Crystal record: AlCuSSe (C2/m)

This crystal was modelled from ScCuSSe (C2/m; itself a constructed crystal) by replacing Sc by Al.

Method
r2SCAN: meta-GGA DFT (VASP), gave the structure
HSE06: hybrid DFT (VASP), relaxed for itself
PBEsol: plane-wave DFT (GPAW), relaxed for itself

Computing times, on virtual CPUs of a shared Intel Xeon server
Method | k-points | One run
r2SCAN (VASP) | 10×7×10 | not given
r2SCAN (GPAW) | 10×7×10 | 12 min on 8 CPUs
PBEsol (GPAW) | 10×7×10 | 4 min on 8 CPUs
HSE06 (VASP) | 4×3×4 | not given
RPA@r2SCAN (VASP) | n/a | not given
One run is the wall time to compute the 8-atom cell from scratch, at fixed geometry with those k-points, plus any analysis of its bands, orbitals and charges, which differs between methods. Semilocal runs correct the energies, forces and stresses of HSE06 (VASP) for a coarse k-mesh, and a single run's time leaves them out. The RPA's time for a cell covers about twenty starts of its program, on the primitive cell and several k-meshes, which count as one run.

The formation energy's elemental references include the S8 molecule. The HSE06 k-mesh is coarse, which can put its gap about 0.05 eV off.

Structure
The crystal is monoclinic (C2/m). Its primitive cell in JSON:
{"lattice_angstrom": [[0.0, 3.6207, 0.0], [-2.6313, 0.0, 5.6862], [6.9352, -1.8103, 0.2942]], "species": ["S", "S", "Al", "Al", "Cu", "Cu", "Se", "Se"], "fractional": [[0.3543, 0.6618, 0.7086], [0.6457, 0.3382, 0.2914], [0.2531, 0.2617, 0.5063], [0.7469, 0.7383, 0.4937], [0.04, 0.3436, 0.0799], [0.96, 0.6564, 0.9201], [0.1409, 0.8258, 0.2818], [0.8591, 0.1742, 0.7182]]}

Properties
Property | Method and value
Band gap (eV) | r2SCAN gives 1.12, HSE06 gives 1.73, PBEsol gives 0.74
Formation energy (eV/atom) | r2SCAN gives −0.718, HSE06 gives −0.750, PBEsol gives −0.621
Volume per atom (Å³) | r2SCAN gives 18.20, HSE06 gives 18.32, PBEsol gives 17.98
Harmonic-mean hole mass (m_e) | r2SCAN gives 0.64

In r2SCAN the gap is indirect; the valence edge is mainly Cu d, Se p and S p.

Experiment
A sample of this composition has been made, with a cell that fits I-42d (quoted by Reshak et al., 2014).

Stability
At 0 K, the machine-learned potential PET-OMAD-S finds no imaginary vibration in a supercell of 32 atoms. The RPA's numerical error is about 5 meV per atom in a crystal with a clear gap and 15 in one without, or at times three times that, so it doesn't resolve smaller differences. In RPA@r2SCAN (VASP), at the r2SCAN geometry, this crystal's formation energy from the elements is −0.836 eV/atom.